Relaxed structures: TaW

Films of TaW with (110) faces were cut to different thicknesses. Each has the bulk's composition, and bare surfaces. Indices refer to the conventional cell of the ordered crystal (Cmme). On the cubic axes of the simpler crystal in which Ta and W aren't told apart, (110) is of the type {211}. The in-plane lattice was held at the bulk's, and all atoms relaxed.

The (110) surface of TaW (Cmme), 5.2 Å film, relaxed in r2SCAN (VASP):
8
Lattice="9.0685 0 0 0 2.818 0 0 0 16.9369" pbc="T T F"
Ta 7.86 1.236 6.615
W 3.489 1.147 6.701
Ta 1.144 0.004 7.737
W 5.66 0.12 7.844
W 3.409 1.826 9.093
Ta 7.925 1.942 9.2
W 5.579 0.799 10.236
Ta 1.209 0.709 10.322

The (110) surface of TaW (Cmme), 5.2 Å film, relaxed in PBEsol (GPAW):
8
Lattice="9.0356 0 0 0 2.796 0 0 0 16.9369" pbc="T T F"
Ta 7.832 1.208 6.623
W 3.468 1.143 6.715
Ta 1.142 0.003 7.743
W 5.637 0.111 7.837
W 3.398 1.819 9.1
Ta 7.893 1.927 9.194
W 5.567 0.788 10.222
Ta 1.203 0.722 10.314

The (110) surface of TaW (Cmme), 6.6 Å film, relaxed in r2SCAN (VASP):
10
Lattice="9.0685 0 0 0 2.818 0 0 0 18.2492" pbc="T T F"
Ta 7.842 1.131 6.57
W 3.489 1.046 6.687
Ta 1.165 2.805 7.719
W 5.639 0.076 7.843
W 3.412 1.92 9.125
Ta 7.925 1.92 9.125
W 5.639 0.947 10.407
Ta 1.165 1.036 10.53
W 3.489 2.794 11.562
Ta 7.842 2.71 11.68

The (110) surface of TaW (Cmme), 6.6 Å film, relaxed in PBEsol (GPAW):
10
Lattice="9.0356 0 0 0 2.796 0 0 0 18.2492" pbc="T T F"
Ta 7.81 1.102 6.589
W 3.476 1.03 6.7
Ta 1.163 2.784 7.735
W 5.618 0.07 7.848
W 3.404 1.905 9.125
Ta 7.894 1.905 9.125
W 5.618 0.945 10.401
Ta 1.163 1.027 10.514
W 3.476 2.781 11.55
Ta 7.81 2.708 11.66

The (110) surface of TaW (Cmme), 7.9 Å film, relaxed in r2SCAN (VASP):
12
Lattice="9.0685 0 0 0 2.818 0 0 0 19.5615" pbc="T T F"
Ta 7.799 1.204 6.549
W 3.478 1.11 6.71
Ta 1.137 0.02 7.711
W 5.649 0.065 7.826
W 3.432 1.906 9.106
Ta 7.897 1.953 9.123
Ta 1.171 0.965 10.438
W 5.637 1.012 10.455
W 3.42 0.035 11.736
Ta 7.931 0.08 11.851
W 5.59 1.808 12.851
Ta 1.269 1.714 13.013

The (110) surface of TaW (Cmme), 7.9 Å film, relaxed in PBEsol (GPAW):
12
Lattice="9.0356 0 0 0 2.796 0 0 0 19.5615" pbc="T T F"
Ta 7.774 1.18 6.573
W 3.467 1.091 6.727
Ta 1.133 0.019 7.725
W 5.627 0.061 7.84
W 3.418 1.893 9.114
Ta 7.871 1.939 9.134
Ta 1.165 0.957 10.427
W 5.617 1.002 10.447
W 3.408 0.039 11.721
Ta 7.903 0.08 11.837
W 5.569 1.804 12.834
Ta 1.262 1.715 12.988

The (110) surface of TaW (Cmme), 9.2 Å film, relaxed in r2SCAN (VASP):
14
Lattice="9.0685 0 0 0 2.818 0 0 0 20.8738" pbc="T T F"
Ta 7.808 1.139 6.533
W 3.497 1.111 6.724
Ta 1.154 0.011 7.708
W 5.658 0.086 7.845
W 3.427 1.913 9.115
Ta 7.921 1.948 9.105
Ta 1.184 0.998 10.437
W 5.63 0.998 10.437
Ta 7.921 0.048 11.769
W 3.427 0.082 11.759
W 5.658 1.909 13.029
Ta 1.154 1.984 13.166
W 3.497 0.884 14.15
Ta 7.808 0.856 14.34

The (110) surface of TaW (Cmme), 9.2 Å film, relaxed in PBEsol (GPAW):
14
Lattice="9.0356 0 0 0 2.796 0 0 0 20.8738" pbc="T T F"
Ta 7.779 1.116 6.56
W 3.483 1.093 6.746
Ta 1.15 0.015 7.723
W 5.638 0.077 7.858
W 3.415 1.898 9.129
Ta 7.892 1.933 9.115
Ta 1.178 0.99 10.437
W 5.613 0.99 10.437
W 3.415 0.081 11.745
Ta 7.892 0.047 11.759
W 5.638 1.903 13.016
Ta 1.15 1.965 13.15
W 3.483 0.886 14.127
Ta 7.779 0.864 14.314
